Relaxed structures: Cd2SeTe

One point defect at a time was put into Cd2SeTe: Se vacancy (site 2 of 2); Te-on-Se antisite (site 2 of 2). The perfect cell has 24 atoms. Its lattice was held, and the atoms relaxed.

Cd2SeTe (P2), relaxed in r2SCAN (VASP):
{"group": "P2", "cell": {"a": 6.345, "b": 6.348, "c": 10.031, "beta": 108.44}, "sites": [["Cd", "1b", 0, 0.7776, 0.5], ["Cd", "1d", 0.5, 0.2222, 0.5], ["Cd", "2e", 0.1837, 0.2551, 0.8331], ["Cd", "2e", 0.3505, 0.745, 0.1668], ["Se", "1c", 0.5, 0.5, 0], ["Se", "2e", 0.3351, 0, 0.6703], ["Te", "1a", 0, 0, 0], ["Te", "2e", 0.1688, 0.5, 0.3376]]}

Cd2SeTe (started in P2), relaxed in PBEsol (GPAW) (doubtful: it relaxed to a cell whose proportions differ from the given one's by over 8%):
{"group": "C222", "cell": {"a": 6.27, "b": 18.792, "c": 6.273}, "sites": [["Cd", "4k", 0.25, 0.25, 0.2771], ["Cd", "8l", 0.2337, 0.4166, 0.7551], ["Se", "2b", 0, 0.5, 0], ["Se", "4h", 0, 0.3352, 0.5], ["Te", "2d", 0, 0, 0.5], ["Te", "4g", 0, 0.1689, 0]]}

Cd2SeTe (started in P2), relaxed in LDA (CP2K):
{"group": "C222", "cell": {"a": 6.244, "b": 18.708, "c": 6.246}, "sites": [["Cd", "4k", 0.25, 0.25, 0.7788], ["Cd", "8l", 0.233, 0.4166, 0.2555], ["Se", "2c", 0, 0.5, 0.5], ["Se", "4g", 0, 0.3354, 0], ["Te", "2a", 0, 0, 0], ["Te", "4h", 0, 0.1691, 0.5]]}

A neutral Se vacancy (site 2 of 2) in Cd2SeTe (P2), 24-atom cell, relaxed in r2SCAN (VASP):
23
Lattice="6.3447 0 6.3475 -6.3447 0 6.3475 3.1724 -9.5161 0" pbc="T T T"
Cd 1.799 -4.492 1.002
Te 3.069 -6.23 3.003
Te -0.039 -3.341 3.142
Se 6.271 -9.485 3.214
Cd 1.29 -7.813 4.61
Cd 1.622 -1.708 4.713
Cd 4.688 -4.829 4.879
Cd -2.061 -4.502 5.017
Cd -4.321 -2.26 5.149
Te 3.187 -9.361 6.242
Se -0.212 -6.238 6.228
Se 6.383 -6.359 6.347
Se 3.182 -3.151 6.348
Cd 1.53 -4.806 7.653
Cd -1.528 -7.921 7.877
Cd 4.975 -7.956 8.035
Cd 4.694 -1.547 8.021
Cd -1.209 -1.1 8.393
Te 3.117 -6.338 9.478
Te 0.071 -3.255 9.563
Se 3.082 -0.181 9.659
Cd 1.515 -7.985 11.148
Te 0.134 -0.199 12.618

A neutral Se vacancy (site 2 of 2) in Cd2SeTe (P2), 24-atom cell, relaxed in PBEsol (GPAW) (doubtful: it relaxed to a cell whose proportions differ from the given one's by over 8%):
23
Lattice="6.2698 0 6.2729 -6.2698 0 6.2729 3.1349 -9.396 0" pbc="T T T"
Cd 1.79 -4.426 0.971
Te 3.027 -6.14 2.961
Te -0.039 -3.328 3.107
Se 6.189 -9.367 3.175
Se -3.217 -0.19 3.286
Cd 1.281 -7.705 4.562
Cd 1.592 -1.692 4.654
Cd 4.637 -4.77 4.818
Cd -2.07 -4.426 4.972
Cd -4.269 -2.218 5.081
Se -0.225 -6.147 6.149
Te 3.159 -9.231 6.164
Se 6.315 -6.284 6.274
Se 3.146 -3.111 6.275
Cd 1.507 -4.747 7.566
Cd -1.514 -7.816 7.786
Cd 4.651 -1.542 7.933
Cd 4.917 -7.858 7.952
Cd -1.196 -1.087 8.284
Te 3.081 -6.253 9.368
Te 0.078 -3.213 9.457
Cd 1.505 -7.896 11.01
Te 0.139 -0.207 12.472

A neutral Se vacancy (site 2 of 2) in Cd2SeTe (P2), 24-atom cell, relaxed in LDA (CP2K):
23
Lattice="6.2437 0 6.2461 -6.2437 0 6.2461 3.1218 -9.354 0" pbc="T T T"
Cd 1.805 -4.395 0.945
Te 3.011 -6.108 2.947
Te -0.04 -3.335 3.094
Se 6.158 -9.331 3.16
Se -3.206 -0.197 3.279
Cd 1.263 -7.668 4.539
Cd 1.586 -1.696 4.63
Cd 4.617 -4.752 4.808
Cd -2.082 -4.393 4.977
Cd -4.247 -2.203 5.063
Te 3.151 -9.182 6.129
Se -0.232 -6.113 6.12
Te -6.103 -0.203 6.174
Se 6.299 -6.252 6.252
Se 3.138 -3.092 6.253
Cd 1.504 -4.727 7.525
Cd -1.499 -7.777 7.757
Cd 4.904 -7.821 7.922
Cd 4.637 -1.535 7.909
Cd -1.212 -1.1 8.224
Te 3.073 -6.22 9.333
Te 0.081 -3.202 9.419
Cd 1.49 -7.862 10.955

A neutral Te-on-Se antisite (site 2 of 2) in Cd2SeTe (P2), 24-atom cell, relaxed in r2SCAN (VASP):
24
Lattice="6.3447 0 6.3475 -6.3447 0 6.3475 3.1724 -9.5161 0" pbc="T T T"
Cd 1.523 -4.835 1.472
Se 6.333 -9.48 3.212
Te 3.174 -6.329 3.197
Te -0.003 -3.207 3.175
Cd 1.502 -7.971 4.741
Cd 1.705 -1.604 4.724
Cd -1.51 -4.852 4.885
Cd 4.743 -4.74 4.927
Te 9.49 -9.487 6.349
Se 6.306 -6.37 6.336
Te -3.17 -3.129 6.343
Te 0.026 -0.021 6.347
Se 0.039 -6.422 6.358
Se 3.171 -3.138 6.351
Cd 1.589 -4.758 7.757
Cd 4.86 -7.928 7.935
Cd -1.482 -7.93 7.966
Cd 4.65 -1.593 7.961
Cd -1.646 -1.505 8.056
Se 6.356 -9.485 9.484
Te 3.172 -6.326 9.498
Te 0.003 -3.22 9.521
Cd 1.633 -1.492 10.999
Cd 1.467 -7.888 11.094

A neutral Te-on-Se antisite (site 2 of 2) in Cd2SeTe (P2), 24-atom cell, relaxed in PBEsol (GPAW) (doubtful: it relaxed to a cell whose proportions differ from the given one's by over 8%):
24
Lattice="6.2698 0 6.2729 -6.2698 0 6.2729 3.1349 -9.396 0" pbc="T T T"
Cd 1.505 -4.771 1.455
Te -0.003 -3.168 3.138
Se 6.258 -9.36 3.175
Te 3.136 -6.246 3.157
Cd 1.489 -7.869 4.684
Cd 1.68 -1.584 4.669
Cd -1.493 -4.788 4.829
Cd 4.687 -4.681 4.864
Te 9.381 -9.37 6.273
Se 0.04 -6.341 6.284
Se 6.231 -6.29 6.261
Te -3.134 -3.088 6.269
Se 3.133 -3.098 6.276
Te 0.023 -0.022 6.273
Cd 1.572 -4.698 7.671
Cd 4.796 -7.827 7.843
Cd -1.469 -7.83 7.871
Cd 4.601 -1.573 7.867
Cd -1.626 -1.488 7.96
Se 6.281 -9.365 9.371
Te 3.134 -6.242 9.39
Te 0.003 -3.181 9.408
Cd 1.614 -1.476 10.869
Cd 1.455 -7.79 10.965

A neutral Te-on-Se antisite (site 2 of 2) in Cd2SeTe (P2), 24-atom cell, relaxed in LDA (CP2K):
24
Lattice="6.2437 0 6.2461 -6.2437 0 6.2461 3.1218 -9.354 0" pbc="T T T"
Cd 1.496 -4.753 1.441
Te 3.123 -6.215 3.145
Te -0.004 -3.158 3.124
Se 6.231 -9.316 3.163
Cd 1.678 -1.578 4.645
Cd 1.481 -7.836 4.663
Cd -1.483 -4.771 4.816
Cd 4.666 -4.658 4.854
Te 9.34 -9.327 6.247
Se 6.203 -6.265 6.233
Te -3.12 -3.069 6.241
Se 3.12 -3.08 6.25
Te 0.025 -0.024 6.247
Se 0.041 -6.319 6.258
Cd 1.565 -4.678 7.627
Cd -1.46 -7.795 7.84
Cd 4.78 -7.792 7.81
Cd 4.576 -1.566 7.836
Cd -1.621 -1.479 7.934
Se 6.256 -9.321 9.329
Te 3.121 -6.212 9.348
Te 0.004 -3.172 9.368
Cd 1.608 -1.465 10.815
Cd 1.444 -7.753 10.916
